Relaxed structures: Ba2BiNbO6

In Ba2BiNbO6 at 7.5 GPa, every Bi atom was replaced by Sb or La. Each began in the structure of Ba2BiNbO6, and the atoms and the lattice relaxed at 7.5 GPa within its symmetry.

Ba2BiNbO6 (Amm2), at 7.5 GPa, relaxed in r2SCAN (VASP):
{"group": "Amm2", "cell": {"a": 8.226, "b": 6.08, "c": 6.135}, "sites": [["Ba", "4c", 0.2447, 0, 0.0141], ["Bi", "2a", 0, 0, 0.5044], ["Nb", "2b", 0.5, 0, 0.5308], ["O", "4c", 0.278, 0, 0.4517], ["O", "4d", 0, 0.2491, 0.2553], ["O", "4e", 0.5, 0.2327, 0.7413]]}

Ba2BiNbO6 (Amm2), at 7.5 GPa, relaxed in PBEsol (VASP):
{"group": "Amm2", "cell": {"a": 8.203, "b": 6.002, "c": 6.054}, "sites": [["Ba", "4c", 0.2486, 0, 0.0123], ["Bi", "2a", 0, 0, 0.5041], ["Nb", "2b", 0.5, 0, 0.5244], ["O", "4c", 0.2757, 0, 0.4524], ["O", "4d", 0, 0.2493, 0.7558], ["O", "4e", 0.5, 0.2353, 0.7451]]}

Ba2SbNbO6 (Amm2), at 7.5 GPa, relaxed in r2SCAN (VASP):
{"group": "Amm2", "cell": {"a": 8.239, "b": 5.866, "c": 5.869}, "sites": [["Ba", "4c", 0.253, 0, 0.0001], ["Nb", "2b", 0.5, 0, 0.5053], ["O", "4c", 0.2649, 0, 0.4793], ["O", "4d", 0, 0.2488, 0.2511], ["O", "4e", 0.5, 0.2454, 0.7478], ["Sb", "2a", 0, 0, 0.4979]]}

Ba2SbNbO6 (Amm2), at 7.5 GPa, relaxed in PBEsol (VASP):
{"group": "Amm2", "cell": {"a": 8.186, "b": 5.835, "c": 5.842}, "sites": [["Ba", "4c", 0.2535, 0, 0.0018], ["Nb", "2b", 0.5, 0, 0.507], ["O", "4c", 0.2647, 0, 0.4741], ["O", "4d", 0, 0.2494, 0.252], ["O", "4e", 0.5, 0.245, 0.7488], ["Sb", "2a", 0, 0, 0.4993]]}

Ba2LaNbO6 (Amm2), at 7.5 GPa, relaxed in r2SCAN (VASP):
{"group": "Amm2", "cell": {"a": 8.176, "b": 6.297, "c": 6.326}, "sites": [["Ba", "4c", 0.2441, 0, 0.036], ["La", "2a", 0, 0, 0.5148], ["Nb", "2b", 0.5, 0, 0.5512], ["O", "4c", 0.2868, 0, 0.4462], ["O", "4d", 0, 0.2205, 0.2266], ["O", "4e", 0.5, 0.2283, 0.7381]]}

Ba2LaNbO6 (Amm2), at 7.5 GPa, relaxed in PBEsol (VASP):
{"group": "Amm2", "cell": {"a": 8.123, "b": 6.252, "c": 6.252}, "sites": [["Ba", "4c", 0.2444, 0, 0.0371], ["La", "2a", 0, 0, 0.5167], ["Nb", "2b", 0.5, 0, 0.5509], ["O", "4c", 0.2854, 0, 0.4457], ["O", "4d", 0, 0.2156, 0.2227], ["O", "4e", 0.5, 0.2299, 0.7406]]}
